Relaxed structures: SiS2

Biaxial strain was applied to SiS2 in the (001) plane. Positive strain is tensile. The atoms and the rest of the lattice relaxed, so that the only stress is the imposed one.

SiS2 (I-42d), relaxed in revPBE+D3(BJ) (CP2K) (doubtful: it relaxed to a cell whose proportions differ from the given one's by over 8%):
{"group": "I-42d", "cell": {"a": 5.173, "c": 8.941}, "sites": [["S", "8d", 0.2462, 0.75, 0.125], ["Si", "4a", 0, 0, 0]]}

SiS2 (I-42d), -0.8% biaxial strain in the (001) plane, relaxed in PBE (VASP):
{"group": "I-42d", "cell": {"a": 5.595, "c": 8.786}, "sites": [["S", "8d", 0.2165, 0.75, 0.125], ["Si", "4a", 0, 0, 0]]}

SiS2 (I-42d), -0.8% biaxial strain in the (001) plane, relaxed in WC (GPAW):
{"group": "I-42d", "cell": {"a": 5.443, "c": 8.697}, "sites": [["S", "8d", 0.2294, 0.75, 0.125], ["Si", "4a", 0, 0, 0]]}

SiS2 (I-42d), -0.8% biaxial strain in the (001) plane, relaxed in revPBE+D3(BJ) (CP2K) (doubtful: it relaxed to a cell whose proportions differ from the given one's by over 8%):
{"group": "I-42d", "cell": {"a": 5.131, "c": 9.021}, "sites": [["S", "8d", 0.2484, 0.75, 0.125], ["Si", "4a", 0, 0, 0]]}

SiS2 (I-42d), +0.8% biaxial strain in the (001) plane, relaxed in PBE (VASP):
{"group": "I-42d", "cell": {"a": 5.685, "c": 8.65}, "sites": [["S", "8d", 0.2117, 0.75, 0.125], ["Si", "4a", 0, 0, 0]]}

SiS2 (I-42d), +0.8% biaxial strain in the (001) plane, relaxed in WC (GPAW):
{"group": "I-42d", "cell": {"a": 5.531, "c": 8.544}, "sites": [["S", "8d", 0.2247, 0.75, 0.125], ["Si", "4a", 0, 0, 0]]}

SiS2 (I-42d), +0.8% biaxial strain in the (001) plane, relaxed in revPBE+D3(BJ) (CP2K) (doubtful: it relaxed to a cell whose proportions differ from the given one's by over 8%):
{"group": "I-42d", "cell": {"a": 5.214, "c": 8.861}, "sites": [["S", "8d", 0.2441, 0.75, 0.125], ["Si", "4a", 0, 0, 0]]}

SiS2 (I-42d), +1.6% biaxial strain in the (001) plane, relaxed in PBE (VASP):
{"group": "I-42d", "cell": {"a": 5.73, "c": 8.584}, "sites": [["S", "8d", 0.2092, 0.75, 0.125], ["Si", "4a", 0, 0, 0]]}

SiS2 (I-42d), +1.6% biaxial strain in the (001) plane, relaxed in WC (GPAW):
{"group": "I-42d", "cell": {"a": 5.574, "c": 8.471}, "sites": [["S", "8d", 0.2224, 0.75, 0.125], ["Si", "4a", 0, 0, 0]]}

SiS2 (I-42d), +1.6% biaxial strain in the (001) plane, relaxed in revPBE+D3(BJ) (CP2K) (doubtful: it relaxed to a cell whose proportions differ from the given one's by over 8%):
{"group": "I-42d", "cell": {"a": 5.256, "c": 8.78}, "sites": [["S", "8d", 0.242, 0.75, 0.125], ["Si", "4a", 0, 0, 0]]}

SiS2 (I-42d), +1.6% biaxial strain in the (001) plane, other dimensions held, relaxed in PBE (VASP):
{"group": "I-42d", "cell": {"a": 5.73, "c": 8.717}, "sites": [["S", "8d", 0.2075, 0.75, 0.125], ["Si", "4a", 0, 0, 0]]}

SiS2 (I-42d), +1.6% biaxial strain in the (001) plane, other dimensions held, relaxed in WC (GPAW):
{"group": "I-42d", "cell": {"a": 5.574, "c": 8.62}, "sites": [["S", "8d", 0.2204, 0.75, 0.125], ["Si", "4a", 0, 0, 0]]}

SiS2 (I-42d), +1.6% biaxial strain in the (001) plane, other dimensions held, relaxed in revPBE+D3(BJ) (CP2K) (doubtful: it relaxed to a cell whose proportions differ from the given one's by over 8%):
{"group": "I-42d", "cell": {"a": 5.256, "c": 8.941}, "sites": [["S", "8d", 0.2402, 0.75, 0.125], ["Si", "4a", 0, 0, 0]]}
